Orthorhombic NbMo2Al6 from first principles

NbMo2Al6 was derived from NbW2Al6 (C222; itself made from WAl2 by substitution) by replacing W by Mo.

We optimised the atoms and lattice with plane-wave r2SCAN in VASP, keeping the symmetry. For comparison we relaxed it with the machine-learned potential MACE-MPA-0.

Computing times, on virtual CPUs of a shared Intel Xeon server
Method | k-points | One run
r2SCAN (VASP) | 8×8×5 | not given
r2SCAN (GPAW) | 8×8×5 | 3.9 min on 8 CPUs
rSCAN (VASP) | 8×8×5 | not given
MACE-MPA-0 | n/a | under 1 s on 1 CPU
One run is the wall time to compute the 9-atom cell from scratch, at fixed geometry with those k-points, plus any analysis of its bands, orbitals and charges, which differs between methods.

A machine-learned potential finds that this structure, once disturbed, distorts and gains at least 47 meV per atom. The density of states is a broadened average over interpolated bands, and can be 20% or more from the value at the Fermi level itself.

Method | Formation energy (eV/atom) | Volume per atom (Å³) | Density of states at E_F (states/eV per atom)
r2SCAN | −0.164 | 15.67 | 0.77
MACE-MPA-0 | −0.232 | 15.84 | n/a

It has no band gap in r2SCAN, and the states at the Fermi level are mainly Mo d and Nb d.

At 0 K, MACE-MPA-0 finds it unstable, with imaginary vibration at the zone centre (down to 57i cm⁻¹).

The crystal is orthorhombic, C222 (No. 21), with a = 4.879 Å, b = 8.442 Å, c = 6.850 Å. Its sites are Al 4h (0, 0.169, 1/2), 8l (0.246, 0.589, 0.159); Nb 2c (0, 1/2, 1/2); Mo 4k (1/4, 1/4, 0.175).